Computed properties of Ti3Co2NiSi3 (Cm)

The starting structure is that of CoSi2 (Fm-3m), with 1/2 of the Si replaced by Ti and 1/3 of the Co replaced by Ni in one ordered arrangement.

We optimised the atoms and lattice with plane-wave r2SCAN in VASP, keeping the symmetry. For comparison we relaxed it with PBEsol (VASP) and the machine-learned potential SevenNet-0.

Computing times, on virtual CPUs of a shared Intel Xeon server
Method | k-points | One run
r2SCAN (VASP) | 8×6×8 | not given
r2SCAN (GPAW) | 8×6×8 | 18 min on 8 CPUs
PBEsol (VASP) | 8×6×8 | not given
SevenNet-0 | n/a | under 1 s on 1 CPU
One run is the wall time to compute the 9-atom cell from scratch, at fixed geometry with those k-points, plus any analysis of its bands, orbitals and charges, which differs between methods.

The properties listed below are for a state with no moment on Co or Ni. The density of states is a broadened average over interpolated bands, and can be 20% or more from the value at the Fermi level itself.

{"space_group": "Cm (No. 8)", "abc_angstrom": [13.147, 3.811, 5.698], "angles": [90, 115.2, 90], "sites": [["Si", "2a", 0.8354, 0, 0.5851], ["Si", "2a", 0.1676, 0, 0.922], ["Si", "2a", 0.8275, 0, 0.0707], ["Ti", "2a", 0.4929, 0, 0.2406], ["Ti", "2a", 0.1731, 0, 0.4349], ["Ti", "2a", 0.5032, 0, 0.7445], ["Co", "2a", 0.9983, 0, 0.0024], ["Co", "2a", 0.6706, 0, 0.6762], ["Ni", "2a", 0.3314, 0, 0.3235]]}

Method | Formation energy (eV/atom) | Volume per atom (Å³) | Bulk modulus (GPa) | Density of states at E_F (states/eV per atom)
r2SCAN | −0.350 | 14.35 | n/a | 0.53
PBEsol | −0.436 | 14.15 | n/a | 0.58
SevenNet-0 | −0.518 | 14.63 | 160 | n/a

It has no band gap in r2SCAN.

At 0 K, SevenNet-0 finds no imaginary vibration in a supercell of 72 atoms.